Relaxed structures: VCo2Ni

In VCo2Ni, a fraction x of the V atoms was replaced by Ta. Every composition used one cell of 12 atoms with 3 of these sites, and the atoms and the lattice relaxed.

VCo2Ni (R-3m), spin-polarized, relaxed in r2SCAN (VASP) (doubtful):
{"group": "R-3m", "cell": {"a": 4.984, "c": 18.216}, "sites": [["Co", "18h", 0.0079, 0.504, 0.2225], ["Ni", "9e", 0, 0.5, 0], ["V", "3a", 0, 0, 0], ["V", "6c", 0, 0, 0.216]]}

TaV2Co6Ni3 (R-3m), spin-polarized, relaxed in PBEsol (VASP):
{"group": "R-3m", "cell": {"a": 5.005, "c": 18.178}, "sites": [["Co", "18h", 0.0109, 0.5055, 0.221], ["Ni", "9e", 0, 0.5, 0], ["Ta", "3a", 0, 0, 0], ["V", "6c", 0, 0, 0.2152]]}

Ta2VCo6Ni3 (R3m), spin-polarized, relaxed in PBEsol (VASP):
{"group": "R3m", "cell": {"a": 5.061, "c": 18.356}, "sites": [["Co", "9b", 0.0168, 0.5084, 0.2234], ["Co", "9b", 0.1728, 0.3457, 0.1124], ["Ni", "9b", 0.006, 0.503, 0.9987], ["Ta", "3a", 0, 0, 0.0004], ["Ta", "3a", 0, 0, 0.7825], ["V", "3a", 0, 0, 0.2138]]}

TaCo2Ni (R-3m), spin-polarized, relaxed in PBEsol (VASP):
{"group": "R-3m", "cell": {"a": 5.111, "c": 18.517}, "sites": [["Co", "18h", 0.0186, 0.5093, 0.2235], ["Ni", "9e", 0, 0.5, 0], ["Ta", "3a", 0, 0, 0], ["Ta", "6c", 0, 0, 0.216]]}
